Hexagonal RhCu2 from first principles

RhCu2 was built from NiCu2 (P-62m) by replacing Ni by Rh.

Structure relaxed by r2SCAN in a DFT program. Relaxed separately: the hybrid HSE06, PBEsol and the machine-learned potential MACE-MPA-0.

Computing times, on virtual CPUs of a shared AMD EPYC server
Method | k-points | One run
r2SCAN | 6×6×13 | 91 s on 2 CPUs
PBEsol | 6×6×13 | 2.4 min on 1 CPU
r2SCAN+rVV10 | 6×6×13 | 96 s on 1 CPU
HSE06 | 6×6×12 | 83 s on 16 CPUs
MACE-MPA-0 | n/a | under 1 s on 1 CPU
PBEsol+DMFT (w2dynamics) | 20×8×8 | not given
One run is the wall time to compute the 9-atom cell from scratch, at fixed geometry with those k-points, plus any analysis of its bands, orbitals and charges, which differs between methods. DMFT's k-points and times are for primitive cells, which can have fewer atoms, and one run covers its bands and all the iterations of its loop.

A machine-learned potential finds that this structure, once disturbed, distorts and gains at least 43 meV per atom. r2SCAN tends to overstate a metal's moments. HSE06 tends to make a metal's bands too wide and its moments too large, so a GGA is often nearer to measurement. The density of states is a broadened average over interpolated bands, and can be 20% or more from the value at the Fermi level itself. The spins were started parallel, and another order may lie lower.

The crystal is hexagonal (P-62m). Its primitive cell in POSCAR format:
RhCu2
1.0
7.2201 0 0
-3.6101 6.2528 0
0 0 2.5303
Rh Cu
3 6
Direct
0 0 0
0.3333 0.6667 0.5
0.6667 0.3333 0.5
0.3606 0 0
0.6394 0.6394 0
0 0.3606 0
0.693 0 0.5
0.307 0.307 0.5
0 0.693 0.5

At 0 K, PBEsol finds it unstable, with imaginary vibration at the zone centre (down to 41i cm⁻¹). In r2SCAN it is unstable against its elements.

Property | Method and value
Formation energy (eV/atom) | r2SCAN gives 0.160, PBEsol gives 0.190, MACE-MPA-0 gives 0.147
Spin moment per atom (μB) | r2SCAN gives 0.18, HSE06 gives 0.25, PBEsol gives 0.02
Volume per atom (Å³) | r2SCAN gives 12.69, PBEsol gives 12.49, MACE-MPA-0 gives 13.19
Bulk modulus (GPa) | PBEsol gives 194, MACE-MPA-0 gives 156
Density of states at E_F (states/eV per atom) | r2SCAN gives 0.74, HSE06 gives 0.43, PBEsol gives 0.98
Shear modulus (GPa) | PBEsol gives 26, MACE-MPA-0 gives 25
Highest phonon at Γ (cm⁻¹) | PBEsol gives 251, MACE-MPA-0 gives 227

It has no band gap in r2SCAN, and the states at the Fermi level are mainly Rh d and Cu d. It has none in HSE06 either. Dynamical mean-field theory (PBEsol+DMFT in w2dynamics; U = 4.5 eV and J = 0.67 eV on Rh d) describes the paramagnet at 600 K. Such results depend on U and J. The paramagnet is a Fermi liquid. It has a mass enhancement of 1.3 and no large unscreened d moment.